Monoclinic Ag10CuAu3 from first principles

This crystal was built from Ag5Cu2 (R-3m) by replacing 75% of the Cu by Au in an ordered pattern.

PBEsol: plane-wave DFT (VASP), gave the structure
PET-OMat-S: machine-learned potential, relaxed for itself

Computing times, on virtual CPUs of a shared Intel Xeon server
Method | k-points | One run
PBEsol (VASP) | 15×9×3 | 4.9 min on 12 CPUs
PET-OMat-S | n/a | under 1 s on 1 CPU
One run is the wall time to compute the 14-atom cell from scratch, at fixed geometry with those k-points, plus any analysis of its bands, orbitals and charges, which differs between methods.

The density of states is a broadened average over interpolated bands, and can be 20% or more from the value at the Fermi level itself. The k-mesh alone changes the proportions of a cell here by 1.0%, so axial ratios and single lattice constants are uncertain by about that much.

The crystal is monoclinic (Pm). Its primitive cell in POSCAR format:
Ag10CuAu3
1.0
2.8395 0 0
0 -4.945 0.0032
0 1.6573 -16.3107
Au Cu Ag
3 1 10
Direct
0 0.847 0.5647
0.5 0.3551 0.5693
0 0.1425 0.4264
0.5 0.6425 0.4292
0 0.0018 0.0013
0.5 0.5008 0.0006
0 0.7171 0.1448
0.5 0.2196 0.146
0 0.2838 0.8562
0.5 0.7848 0.8568
0.5 0.0664 0.7121
0 0.569 0.7133
0.5 0.9293 0.2874
0 0.4402 0.2919

Property | Method and value
Formation energy (eV/atom) | PBEsol gives −0.003, PET-OMat-S gives −0.005
Volume per atom (Å³) | PBEsol gives 16.36, PET-OMat-S gives 17.45
Bulk modulus (GPa) | PET-OMat-S gives 98
Density of states within 0.4 eV of E_F (states/eV per atom) | PBEsol gives 0.26

It has no band gap in PBEsol.

At 0 K, PET-OMat-S finds no imaginary vibration in a supercell of 56 atoms. Its PBEsol energy of mixing from Ag5Cu2 and Ag5Au2 in the R-3m structure is −7 meV/atom.